Computed properties of Nb4Co (I4/m)

Nb4Co was built from Ta4Rh (I4/m) by replacing Ta by Nb, then replacing Rh by Co.

We optimised the atoms and lattice with plane-wave r2SCAN, keeping the symmetry. For comparison we relaxed it with the hybrid HSE06, PBEsol and the machine-learned potential PET-OMat-S.

Computing times, on virtual CPUs of a shared AMD EPYC server
Method | k-points | One run
r2SCAN | 12×12×12 | 72 s on 1 CPU
PBEsol | 12×12×12 | 53 s on 1 CPU
r2SCAN (second run) | 12×12×12 | 1.9 min on 2 CPUs
HSE06 | 10×10×10 | 59 s on 8 CPUs
PET-OMat-S | n/a | under 1 s on 1 CPU
One run is the wall time to compute the 5-atom cell from scratch, at fixed geometry with those k-points, plus any analysis of its bands, orbitals and charges, which differs between methods.

The properties listed below are for a state with no moment on Co. HSE06 tends to make a metal's bands too wide and its moments too large, so a GGA is often nearer to measurement. The density of states is a broadened average over interpolated bands, and can be 20% or more from the value at the Fermi level itself.

data_Nb4Co
_symmetry_space_group_name_H-M 'I4/m'
_symmetry_Int_Tables_number 87
_cell_length_a 7.089
_cell_length_b 7.089
_cell_length_c 3.281
_cell_angle_alpha 90
_cell_angle_beta 90
_cell_angle_gamma 90
loop_
_atom_site_label
_atom_site_fract_x
_atom_site_fract_y
_atom_site_fract_z
Co1 0 0 0
Nb1 0.2058 0.401 0

Property | r2SCAN | HSE06 | PBEsol | PET-OMat-S
Formation energy (eV/atom) | 0.066 | 0.153 | 0.012 | 0.036
Volume per atom (Å³) | 16.49 | 16.33 | 16.09 | 16.84
Bulk modulus (GPa) | n/a | 194 | 196 | 180
Density of states at E_F (states/eV per atom) | 0.86 | 0.54 | 0.92 | n/a
Shear modulus (GPa) | n/a | 51 | 51 | 34
Debye temperature from elasticity (K) | n/a | 319 | 320 | 263
Highest phonon at Γ (cm⁻¹) | 257 | 261 | 260 | 250

It has no band gap in r2SCAN, and the states at the Fermi level are mainly Nb d and Co d. It has none in HSE06 either.

At 0 K, r2SCAN finds no imaginary vibration at the zone centre, though PET-OMat-S finds a vibration that is very soft or unstable. In r2SCAN it is unstable against its elements.